Relaxed structures: HfNb2N3

In HfNb2N3, every Hf atom was replaced by Ti, Zr or Mo. Each began in the structure of HfNb2N3, and the atoms and the lattice relaxed within its symmetry.

ZrNb2N3 (P4/mmm), unstable to distortion according to a learned potential, relaxed in r2SCAN (VASP):
{"group": "P4/mmm", "cell": {"a": 3.157, "c": 13.454}, "sites": [["N", "1a", 0, 0, 0], ["N", "1d", 0.5, 0.5, 0.5], ["N", "2g", 0, 0, 0.3297], ["N", "2h", 0.5, 0.5, 0.1653], ["Nb", "1b", 0, 0, 0.5], ["Nb", "1c", 0.5, 0.5, 0], ["Nb", "2g", 0, 0, 0.1603], ["Zr", "2h", 0.5, 0.5, 0.3339]]}

ZrNb2N3 (P4/mmm), unstable to distortion according to a learned potential, relaxed in PBEsol (VASP):
{"group": "P4/mmm", "cell": {"a": 3.135, "c": 13.331}, "sites": [["N", "1a", 0, 0, 0], ["N", "1d", 0.5, 0.5, 0.5], ["N", "2g", 0, 0, 0.3306], ["N", "2h", 0.5, 0.5, 0.1646], ["Nb", "1b", 0, 0, 0.5], ["Nb", "1c", 0.5, 0.5, 0], ["Nb", "2g", 0, 0, 0.1618], ["Zr", "2h", 0.5, 0.5, 0.3331]]}

MoNb2N3 (P4/mmm), unstable to distortion according to a learned potential, relaxed in r2SCAN (VASP):
{"group": "P4/mmm", "cell": {"a": 3.095, "c": 13.263}, "sites": [["Mo", "2h", 0.5, 0.5, 0.3253], ["N", "1a", 0, 0, 0], ["N", "1d", 0.5, 0.5, 0.5], ["N", "2g", 0, 0, 0.3406], ["N", "2h", 0.5, 0.5, 0.162], ["Nb", "1b", 0, 0, 0.5], ["Nb", "1c", 0.5, 0.5, 0], ["Nb", "2g", 0, 0, 0.1777]]}

MoNb2N3 (P4/mmm), unstable to distortion according to a learned potential, relaxed in PBEsol (VASP):
{"group": "P4/mmm", "cell": {"a": 3.08, "c": 13.034}, "sites": [["Mo", "2h", 0.5, 0.5, 0.332], ["N", "1a", 0, 0, 0], ["N", "1d", 0.5, 0.5, 0.5], ["N", "2g", 0, 0, 0.3359], ["N", "2h", 0.5, 0.5, 0.1666], ["Nb", "1b", 0, 0, 0.5], ["Nb", "1c", 0.5, 0.5, 0], ["Nb", "2g", 0, 0, 0.1729]]}

TiNb2N3 (P4/mmm), held on the lattice of HfNb2N3, relaxed in r2SCAN (VASP):
{"group": "P4/mmm", "cell": {"a": 3.138, "c": 13.405}, "sites": [["N", "1a", 0, 0, 0], ["N", "1d", 0.5, 0.5, 0.5], ["N", "2g", 0, 0, 0.3336], ["N", "2h", 0.5, 0.5, 0.1715], ["Nb", "1b", 0, 0, 0.5], ["Nb", "1c", 0.5, 0.5, 0], ["Nb", "2g", 0, 0, 0.169], ["Ti", "2h", 0.5, 0.5, 0.3368]]}

TiNb2N3 (P4/mmm), held on the lattice of HfNb2N3, relaxed in PBEsol (VASP):
{"group": "P4/mmm", "cell": {"a": 3.12, "c": 13.287}, "sites": [["N", "1a", 0, 0, 0], ["N", "1d", 0.5, 0.5, 0.5], ["N", "2g", 0, 0, 0.3339], ["N", "2h", 0.5, 0.5, 0.171], ["Nb", "1b", 0, 0, 0.5], ["Nb", "1c", 0.5, 0.5, 0], ["Nb", "2g", 0, 0, 0.1697], ["Ti", "2h", 0.5, 0.5, 0.336]]}
